Relaxed structures: RuNiCu8Al2

In RuNiCu8Al2, one Ni atom in 4 was replaced by Pt or Au. All runs used one cell of 48 atoms, in which the atoms and the lattice relaxed.

RuNiCu8Al2 (P3m1), relaxed in r2SCAN:
{"group": "P3m1", "cell": {"a": 4.078, "c": 9.98}, "sites": [["Al", "1b", "1/3", "2/3", 0.6596], ["Al", "1c", "2/3", "1/3", 0.0013], ["Cu", "1a", 0, 0, 0.0847], ["Cu", "1a", 0, 0, 0.589], ["Cu", "1a", 0, 0, 0.8358], ["Cu", "1b", "1/3", "2/3", 0.1683], ["Cu", "1b", "1/3", "2/3", 0.9129], ["Cu", "1c", "2/3", "1/3", 0.2452], ["Cu", "1c", "2/3", "1/3", 0.4962], ["Cu", "1c", "2/3", "1/3", 0.7511], ["Ni", "1b", "1/3", "2/3", 0.4171], ["Ru", "1a", 0, 0, 0.3388]]}

RuNiCu8Al2 (P3m1), relaxed in PBEsol:
{"group": "P3m1", "cell": {"a": 4.067, "c": 9.952}, "sites": [["Al", "1a", 0, 0, 0.9991], ["Al", "1c", "2/3", "1/3", 0.3397], ["Cu", "1a", 0, 0, 0.2494], ["Cu", "1a", 0, 0, 0.5048], ["Cu", "1a", 0, 0, 0.755], ["Cu", "1b", "1/3", "2/3", 0.1644], ["Cu", "1b", "1/3", "2/3", 0.4116], ["Cu", "1b", "1/3", "2/3", 0.9152], ["Cu", "1c", "2/3", "1/3", 0.0865], ["Cu", "1c", "2/3", "1/3", 0.8306], ["Ni", "1c", "2/3", "1/3", 0.5823], ["Ru", "1b", "1/3", "2/3", 0.6615]]}

RuNiCu8Al2 (P3m1), relaxed in r2SCAN+rVV10:
{"group": "P3m1", "cell": {"a": 4.064, "c": 9.947}, "sites": [["Al", "1a", 0, 0, 0.9988], ["Al", "1c", "2/3", "1/3", 0.3401], ["Cu", "1a", 0, 0, 0.249], ["Cu", "1a", 0, 0, 0.5038], ["Cu", "1a", 0, 0, 0.7548], ["Cu", "1b", "1/3", "2/3", 0.1643], ["Cu", "1b", "1/3", "2/3", 0.4111], ["Cu", "1b", "1/3", "2/3", 0.9154], ["Cu", "1c", "2/3", "1/3", 0.0869], ["Cu", "1c", "2/3", "1/3", 0.8316], ["Ni", "1c", "2/3", "1/3", 0.5828], ["Ru", "1b", "1/3", "2/3", 0.6614]]}

RuNiCu8Al2 (P3m1), relaxed in HSE06:
{"group": "P3m1", "cell": {"a": 4.112, "c": 10.047}, "sites": [["Al", "1b", "1/3", "2/3", 0.6551], ["Al", "1c", "2/3", "1/3", 0.003], ["Cu", "1a", 0, 0, 0.0862], ["Cu", "1a", 0, 0, 0.5903], ["Cu", "1a", 0, 0, 0.837], ["Cu", "1b", "1/3", "2/3", 0.1686], ["Cu", "1b", "1/3", "2/3", 0.9109], ["Cu", "1c", "2/3", "1/3", 0.2464], ["Cu", "1c", "2/3", "1/3", 0.4951], ["Cu", "1c", "2/3", "1/3", 0.7513], ["Ni", "1b", "1/3", "2/3", 0.4153], ["Ru", "1a", 0, 0, 0.3407]]}

RuNiCu8Al2 (P3m1), relaxed in HISS:
{"group": "P3m1", "cell": {"a": 4.101, "c": 10.016}, "sites": [["Al", "1a", 0, 0, 0.9965], ["Al", "1c", "2/3", "1/3", 0.3468], ["Cu", "1a", 0, 0, 0.2487], ["Cu", "1a", 0, 0, 0.5045], ["Cu", "1a", 0, 0, 0.7529], ["Cu", "1b", "1/3", "2/3", 0.1624], ["Cu", "1b", "1/3", "2/3", 0.4084], ["Cu", "1b", "1/3", "2/3", 0.9136], ["Cu", "1c", "2/3", "1/3", 0.0898], ["Cu", "1c", "2/3", "1/3", 0.832], ["Ni", "1c", "2/3", "1/3", 0.586], ["Ru", "1b", "1/3", "2/3", 0.6583]]}

Pt substituting for Ni in RuNiCu8Al2 (P3m1), 1 in 4, relaxed in r2SCAN:
{"group": "P3m1", "cell": {"a": 8.194, "c": 10.006}, "sites": [["Al", "1a", 0, 0, 0.3245], ["Al", "1c", "2/3", "1/3", 0.0025], ["Al", "3d", 0.1691, 0.3381, 0.9974], ["Al", "3d", 0.5023, 0.0047, 0.3435], ["Cu", "1a", 0, 0, 0.0786], ["Cu", "1a", 0, 0, 0.8307], ["Cu", "1b", "1/3", "2/3", 0.1502], ["Cu", "1b", "1/3", "2/3", 0.3955], ["Cu", "1b", "1/3", "2/3", 0.9042], ["Cu", "1c", "2/3", "1/3", 0.2498], ["Cu", "1c", "2/3", "1/3", 0.506], ["Cu", "1c", "2/3", "1/3", 0.7622], ["Cu", "3d", 0.1679, 0.3357, 0.753], ["Cu", "3d", 0.1705, 0.341, 0.2475], ["Cu", "3d", 0.1748, 0.3496, 0.5005], ["Cu", "3d", 0.3294, 0.1647, 0.4158], ["Cu", "3d", 0.3299, 0.1649, 0.1689], ["Cu", "3d", 0.3319, 0.1659, 0.92], ["Cu", "3d", 0.5008, 0.0017, 0.8347], ["Cu", "3d", 0.5018, 0.0036, 0.0901], ["Ni", "3d", 0.5001, 0.0003, 0.5857], ["Pt", "1a", 0, 0, 0.5707], ["Ru", "1b", "1/3", "2/3", 0.6527], ["Ru", "3d", 0.3437, 0.1719, 0.667]]}

Pt substituting for Ni in RuNiCu8Al2 (P3m1), 1 in 4, relaxed in PBEsol:
{"group": "P3m1", "cell": {"a": 8.169, "c": 9.981}, "sites": [["Al", "1a", 0, 0, 0.3182], ["Al", "1c", "2/3", "1/3", 0.9972], ["Al", "3d", 0.1708, 0.3416, 0.9995], ["Al", "3d", 0.5038, 0.0077, 0.3456], ["Cu", "1a", 0, 0, 0.0718], ["Cu", "1a", 0, 0, 0.8238], ["Cu", "1b", "1/3", "2/3", 0.1458], ["Cu", "1b", "1/3", "2/3", 0.3919], ["Cu", "1b", "1/3", "2/3", 0.8997], ["Cu", "1c", "2/3", "1/3", 0.2449], ["Cu", "1c", "2/3", "1/3", 0.503], ["Cu", "1c", "2/3", "1/3", 0.7564], ["Cu", "3d", 0.1695, 0.339, 0.7548], ["Cu", "3d", 0.1724, 0.3449, 0.2496], ["Cu", "3d", 0.1759, 0.3518, 0.503], ["Cu", "3d", 0.3259, 0.163, 0.4168], ["Cu", "3d", 0.3261, 0.163, 0.1698], ["Cu", "3d", 0.3278, 0.1639, 0.9207], ["Cu", "3d", 0.5026, 0.0052, 0.8363], ["Cu", "3d", 0.5034, 0.0068, 0.0923], ["Ni", "3d", 0.5015, 0.0029, 0.588], ["Pt", "1a", 0, 0, 0.5651], ["Ru", "1b", "1/3", "2/3", 0.6502], ["Ru", "3d", 0.34, 0.17, 0.6677]]}

Pt substituting for Ni in RuNiCu8Al2 (P3m1), 1 in 4, relaxed in r2SCAN+rVV10:
{"group": "P3m1", "cell": {"a": 8.165, "c": 9.973}, "sites": [["Al", "1a", 0, 0, 0.3246], ["Al", "1c", "2/3", "1/3", 0.0034], ["Al", "3d", 0.1688, 0.3377, 0.9973], ["Al", "3d", 0.5021, 0.0043, 0.3429], ["Cu", "1a", 0, 0, 0.0789], ["Cu", "1a", 0, 0, 0.8311], ["Cu", "1b", "1/3", "2/3", 0.1514], ["Cu", "1b", "1/3", "2/3", 0.3966], ["Cu", "1b", "1/3", "2/3", 0.9053], ["Cu", "1c", "2/3", "1/3", 0.2506], ["Cu", "1c", "2/3", "1/3", 0.5066], ["Cu", "1c", "2/3", "1/3", 0.7631], ["Cu", "3d", 0.1676, 0.3353, 0.7527], ["Cu", "3d", 0.1702, 0.3405, 0.2474], ["Cu", "3d", 0.1746, 0.3492, 0.5004], ["Cu", "3d", 0.3297, 0.1648, 0.4157], ["Cu", "3d", 0.3304, 0.1652, 0.1688], ["Cu", "3d", 0.3324, 0.1662, 0.92], ["Cu", "3d", 0.5005, 0.0011, 0.8343], ["Cu", "3d", 0.5015, 0.003, 0.0895], ["Ni", "3d", 0.5, 0, 0.5853], ["Pt", "1a", 0, 0, 0.5712], ["Ru", "1b", "1/3", "2/3", 0.6535], ["Ru", "3d", 0.3441, 0.172, 0.6671]]}

Pt substituting for Ni in RuNiCu8Al2 (P3m1), 1 in 4, relaxed in HSE06:
{"group": "P3m1", "cell": {"a": 8.261, "c": 10.068}, "sites": [["Al", "1a", 0, 0, 0.331], ["Al", "1c", "2/3", "1/3", 0.0029], ["Al", "3d", 0.1684, 0.3367, 0.9946], ["Al", "3d", 0.5019, 0.0039, 0.3472], ["Cu", "1a", 0, 0, 0.0835], ["Cu", "1a", 0, 0, 0.8338], ["Cu", "1b", "1/3", "2/3", 0.1487], ["Cu", "1b", "1/3", "2/3", 0.3942], ["Cu", "1b", "1/3", "2/3", 0.903], ["Cu", "1c", "2/3", "1/3", 0.2516], ["Cu", "1c", "2/3", "1/3", 0.5097], ["Cu", "1c", "2/3", "1/3", 0.7629], ["Cu", "3d", 0.1671, 0.3343, 0.7506], ["Cu", "3d", 0.1702, 0.3404, 0.2461], ["Cu", "3d", 0.1743, 0.3485, 0.5004], ["Cu", "3d", 0.33, 0.165, 0.4158], ["Cu", "3d", 0.3312, 0.1656, 0.1687], ["Cu", "3d", 0.3337, 0.1669, 0.9189], ["Cu", "3d", 0.5003, 0.0005, 0.8329], ["Cu", "3d", 0.5015, 0.003, 0.0908], ["Ni", "3d", 0.0017, 0.5009, 0.5859], ["Pt", "1a", 0, 0, 0.5756], ["Ru", "1b", "1/3", "2/3", 0.6509], ["Ru", "3d", 0.3445, 0.1722, 0.6655]]}

Pt substituting for Ni in RuNiCu8Al2 (P3m1), 1 in 4, relaxed in HISS:
{"group": "P3m1", "cell": {"a": 8.241, "c": 10.036}, "sites": [["Al", "1a", 0, 0, 0.3337], ["Al", "1c", "2/3", "1/3", 0.005], ["Al", "3d", 0.1677, 0.3355, 0.9933], ["Al", "3d", 0.5015, 0.003, 0.348], ["Cu", "1a", 0, 0, 0.0858], ["Cu", "1a", 0, 0, 0.8364], ["Cu", "1b", "1/3", "2/3", 0.1502], ["Cu", "1b", "1/3", "2/3", 0.3948], ["Cu", "1b", "1/3", "2/3", 0.9046], ["Cu", "1c", "2/3", "1/3", 0.2537], ["Cu", "1c", "2/3", "1/3", 0.5108], ["Cu", "1c", "2/3", "1/3", 0.765], ["Cu", "3d", 0.0012, 0.5006, 0.8322], ["Cu", "3d", 0.1664, 0.3329, 0.7491], ["Cu", "3d", 0.1695, 0.339, 0.2454], ["Cu", "3d", 0.1739, 0.3477, 0.4992], ["Cu", "3d", 0.3306, 0.1653, 0.4151], ["Cu", "3d", 0.3326, 0.1663, 0.1682], ["Cu", "3d", 0.3355, 0.1677, 0.9189], ["Cu", "3d", 0.5009, 0.0018, 0.0903], ["Ni", "3d", 0.0035, 0.5018, 0.5855], ["Pt", "1a", 0, 0, 0.5787], ["Ru", "1b", "1/3", "2/3", 0.6511], ["Ru", "3d", 0.3458, 0.1729, 0.6649]]}

Au substituting for Ni in RuNiCu8Al2 (P3m1), 1 in 4, relaxed in r2SCAN:
{"group": "P3m1", "cell": {"a": 8.202, "c": 10.024}, "sites": [["Al", "1a", 0, 0, 0.3161], ["Al", "1c", "2/3", "1/3", 0.002], ["Al", "3d", 0.1704, 0.3407, 0.9978], ["Al", "3d", 0.5028, 0.0057, 0.3449], ["Au", "1a", 0, 0, 0.5656], ["Cu", "1a", 0, 0, 0.0725], ["Cu", "1a", 0, 0, 0.8263], ["Cu", "1b", "1/3", "2/3", 0.1463], ["Cu", "1b", "1/3", "2/3", 0.3918], ["Cu", "1b", "1/3", "2/3", 0.9004], ["Cu", "1c", "2/3", "1/3", 0.2486], ["Cu", "1c", "2/3", "1/3", 0.5057], ["Cu", "1c", "2/3", "1/3", 0.7634], ["Cu", "3d", 0.1689, 0.3379, 0.7531], ["Cu", "3d", 0.1718, 0.3436, 0.2476], ["Cu", "3d", 0.1759, 0.3518, 0.5], ["Cu", "3d", 0.3278, 0.1639, 0.1699], ["Cu", "3d", 0.3298, 0.1649, 0.9218], ["Cu", "3d", 0.3305, 0.1652, 0.4166], ["Cu", "3d", 0.5016, 0.0031, 0.8367], ["Cu", "3d", 0.5025, 0.0051, 0.0922], ["Ni", "3d", 0.5007, 0.0013, 0.5867], ["Ru", "1b", "1/3", "2/3", 0.6503], ["Ru", "3d", 0.3463, 0.1731, 0.6697]]}

Au substituting for Ni in RuNiCu8Al2 (P3m1), 1 in 4, relaxed in PBEsol:
{"group": "P3m1", "cell": {"a": 8.178, "c": 9.997}, "sites": [["Al", "1a", 0, 0, 0.3124], ["Al", "1c", "2/3", "1/3", 0.9993], ["Al", "3d", 0.1714, 0.3428, 0.9991], ["Al", "3d", 0.5036, 0.0072, 0.3458], ["Au", "1a", 0, 0, 0.5623], ["Cu", "1a", 0, 0, 0.0682], ["Cu", "1a", 0, 0, 0.8217], ["Cu", "1b", "1/3", "2/3", 0.1442], ["Cu", "1b", "1/3", "2/3", 0.3904], ["Cu", "1b", "1/3", "2/3", 0.8979], ["Cu", "1c", "2/3", "1/3", 0.2463], ["Cu", "1c", "2/3", "1/3", 0.5048], ["Cu", "1c", "2/3", "1/3", 0.7599], ["Cu", "3d", 0.1698, 0.3395, 0.7541], ["Cu", "3d", 0.1729, 0.3458, 0.249], ["Cu", "3d", 0.1764, 0.3528, 0.5018], ["Cu", "3d", 0.3257, 0.1628, 0.1704], ["Cu", "3d", 0.3275, 0.1637, 0.9221], ["Cu", "3d", 0.3288, 0.1644, 0.4173], ["Cu", "3d", 0.5026, 0.0051, 0.8371], ["Cu", "3d", 0.5034, 0.0069, 0.0932], ["Ni", "3d", 0.5015, 0.0029, 0.5879], ["Ru", "1b", "1/3", "2/3", 0.6489], ["Ru", "3d", 0.3436, 0.1718, 0.6701]]}

Au substituting for Ni in RuNiCu8Al2 (P3m1), 1 in 4, relaxed in r2SCAN+rVV10:
{"group": "P3m1", "cell": {"a": 8.173, "c": 9.991}, "sites": [["Al", "1a", 0, 0, 0.316], ["Al", "1c", "2/3", "1/3", 0.0024], ["Al", "3d", 0.1703, 0.3405, 0.9979], ["Al", "3d", 0.5027, 0.0055, 0.3443], ["Au", "1a", 0, 0, 0.5656], ["Cu", "1a", 0, 0, 0.0725], ["Cu", "1a", 0, 0, 0.8261], ["Cu", "1b", "1/3", "2/3", 0.1472], ["Cu", "1b", "1/3", "2/3", 0.3926], ["Cu", "1b", "1/3", "2/3", 0.9011], ["Cu", "1c", "2/3", "1/3", 0.2491], ["Cu", "1c", "2/3", "1/3", 0.5061], ["Cu", "1c", "2/3", "1/3", 0.7635], ["Cu", "3d", 0.1688, 0.3377, 0.753], ["Cu", "3d", 0.1716, 0.3433, 0.2477], ["Cu", "3d", 0.1758, 0.3515, 0.5], ["Cu", "3d", 0.3281, 0.164, 0.1698], ["Cu", "3d", 0.33, 0.165, 0.9218], ["Cu", "3d", 0.3305, 0.1653, 0.4166], ["Cu", "3d", 0.5014, 0.0028, 0.8364], ["Cu", "3d", 0.5024, 0.0048, 0.0917], ["Ni", "3d", 0.5006, 0.0012, 0.5865], ["Ru", "1b", "1/3", "2/3", 0.6508], ["Ru", "3d", 0.3462, 0.1731, 0.6698]]}

Au substituting for Ni in RuNiCu8Al2 (P3m1), 1 in 4, relaxed in HSE06:
{"group": "P3m1", "cell": {"a": 8.273, "c": 10.086}, "sites": [["Al", "1a", 0, 0, 0.321], ["Al", "1c", "2/3", "1/3", 0.0025], ["Al", "3d", 0.1696, 0.3392, 0.9948], ["Al", "3d", 0.5027, 0.0053, 0.3485], ["Au", "1a", 0, 0, 0.57], ["Cu", "1a", 0, 0, 0.0766], ["Cu", "1a", 0, 0, 0.8286], ["Cu", "1b", "1/3", "2/3", 0.144], ["Cu", "1b", "1/3", "2/3", 0.3898], ["Cu", "1b", "1/3", "2/3", 0.8988], ["Cu", "1c", "2/3", "1/3", 0.2503], ["Cu", "1c", "2/3", "1/3", 0.5096], ["Cu", "1c", "2/3", "1/3", 0.7644], ["Cu", "3d", 0.1686, 0.3373, 0.7505], ["Cu", "3d", 0.1718, 0.3435, 0.2461], ["Cu", "3d", 0.1753, 0.3506, 0.4997], ["Cu", "3d", 0.3287, 0.1644, 0.1703], ["Cu", "3d", 0.3305, 0.1653, 0.4173], ["Cu", "3d", 0.3316, 0.1658, 0.9212], ["Cu", "3d", 0.5012, 0.0024, 0.835], ["Cu", "3d", 0.5021, 0.0043, 0.093], ["Ni", "3d", 0.0009, 0.5004, 0.5868], ["Ru", "1b", "1/3", "2/3", 0.6479], ["Ru", "3d", 0.3478, 0.1739, 0.6689]]}

Au substituting for Ni in RuNiCu8Al2 (P3m1), 1 in 4, relaxed in HISS:
{"group": "P3m1", "cell": {"a": 8.252, "c": 10.059}, "sites": [["Al", "1a", 0, 0, 0.3231], ["Al", "1c", "2/3", "1/3", 0.0058], ["Al", "3d", 0.1687, 0.3373, 0.9933], ["Al", "3d", 0.5024, 0.0049, 0.3497], ["Au", "1a", 0, 0, 0.5735], ["Cu", "1a", 0, 0, 0.0786], ["Cu", "1a", 0, 0, 0.8315], ["Cu", "1b", "1/3", "2/3", 0.1443], ["Cu", "1b", "1/3", "2/3", 0.3889], ["Cu", "1b", "1/3", "2/3", 0.8997], ["Cu", "1c", "2/3", "1/3", 0.2531], ["Cu", "1c", "2/3", "1/3", 0.511], ["Cu", "1c", "2/3", "1/3", 0.768], ["Cu", "3d", 0.1682, 0.3364, 0.7486], ["Cu", "3d", 0.1714, 0.3429, 0.2452], ["Cu", "3d", 0.1749, 0.3497, 0.4983], ["Cu", "3d", 0.3298, 0.1649, 0.1699], ["Cu", "3d", 0.3304, 0.1652, 0.4166], ["Cu", "3d", 0.334, 0.167, 0.9212], ["Cu", "3d", 0.5002, 0.0004, 0.8347], ["Cu", "3d", 0.5015, 0.0029, 0.0927], ["Ni", "3d", 0.003, 0.5015, 0.5867], ["Ru", "1b", "1/3", "2/3", 0.6471], ["Ru", "3d", 0.3501, 0.1751, 0.6683]]}
